Relaxed structures: NbPSe

Films of NbPSe with (100) faces were cut to different thicknesses. Each has the bulk's composition, and bare surfaces. The in-plane lattice was held at the bulk's, and all atoms relaxed.

The (100) surface of NbPSe (Immm), 8.6 Å film, relaxed in PBEsol:
30
Lattice="4.8056 0 0 0 12.3969 0 0 0 19.8572" pbc="T T F"
Se 2.403 4.234 5.928
Se 2.403 8.163 5.928
P 1.296 0 6.611
P 3.51 0 6.611
Nb 0 4.792 6.666
Nb 0 7.605 6.666
Se 0 2.646 8.131
Se 0 9.751 8.131
Nb 2.403 1.486 8.287
P 1.277 6.198 8.265
P 3.529 6.198 8.265
Nb 2.403 10.911 8.287
P 1.136 0 9.929
P 3.669 0 9.929
Se 2.403 3.622 9.929
Nb 0 4.738 9.929
Nb 0 7.659 9.929
Se 2.403 8.775 9.929
Nb 2.403 1.486 11.571
P 1.277 6.198 11.593
P 3.529 6.198 11.593
Nb 2.403 10.911 11.571
Se 0 2.646 11.726
Se 0 9.751 11.726
P 1.296 0 13.246
P 3.51 0 13.246
Nb 0 4.792 13.191
Nb 0 7.605 13.191
Se 2.403 4.234 13.93
Se 2.403 8.163 13.93
